Computed properties of HfPtTe4 (P-3m1)

HfPtTe4 was derived from TiPtTe4 (P-3m1; itself made from PtTe2 by substitution) by replacing Ti by Hf.

VASP relaxed the cell in PBE+D3(BJ), with PBE PAW potentials (Te, Hf_pv, Pt), a 450 eV cutoff, Gaussian smearing of 0.1 eV. A copy was also relaxed with r2SCAN+rVV10 (VASP).

Computing times, on virtual CPUs of a shared server
Method | k-points | One run
PBE+D3(BJ) (VASP) | 12×12×4 | 2.3 min on 1 CPU
r2SCAN+rVV10 (VASP) | 12×12×4 | 3.8 min on 6 CPUs
One run is the wall time to compute the 6-atom cell from scratch, at fixed geometry with those k-points, plus any analysis of its bands, orbitals and charges, which differs between methods.

The plasma energy is the unscreened one, from the bands' slopes on the Fermi surface, which was sampled on a fine grid of its own, and not on the k-mesh. It is not the plasmon's energy, which is shifted by transitions between bands. Among metals that have been measured, Drude fits to optical data mostly come within 10% of such values for simple and noble metals. They are up to about 40% lower for transition metals and their compounds, and lower still for strongly correlated ones. The mean over directions is a root mean square, and can be far from the value in any one direction: here the values in the basal plane and along c differ by a factor of up to 1.6. Spin-orbit coupling can matter with Hf and Pt: in tests on metals with 5d elements, it lowered the plasma energy by 5% typically and 17% at most. The product ρλ of resistivity and mean free path follows from the Fermi surface alone, which was sampled on a fine grid of its own, and not on the k-mesh. It assumes one mean free path λ for all electrons, and gives neither ρ nor λ by itself. The smaller it is, the less resistivity a thin film's or wire's surfaces add. As a guide to real films it is rough: among metals that have been measured, fits to resistivity against thickness match it for some, and are larger for most, at times tenfold. The mean over directions is a harmonic one, and can be far from the value in any one direction: here the values in the basal plane and along c differ by a factor of up to 2.8. Spin-orbit coupling can matter with Hf and Pt: in tests on W and Pt, it raised ρλ by 10 to 25%.

Method | Formation energy (eV/atom) | Volume per atom (Å³) | Drude plasma energy (mean over directions), in eV | Resistivity times mean free path, ρλ (mean over directions), in 10⁻¹⁶ Ω m²
PBE+D3(BJ) | −0.587 | 26.71 | 2.70 | 38.6
r2SCAN+rVV10 | n/a | 28.43 | n/a | n/a

It has no band gap in PBE+D3(BJ), and the states at the Fermi level are mainly Te p and Hf d.

The crystal is trigonal (P-3m1). Its primitive cell in extended XYZ format, in Å:
6
Lattice="3.9664 0 0 -1.9832 3.435 0 0 0 11.7616" pbc="T T T"
Hf 0 0 5.881
Te 1.983 1.145 4.126
Te 0 2.29 1.391
Te 1.983 1.145 10.371
Te 0 2.29 7.635
Pt 0 0 0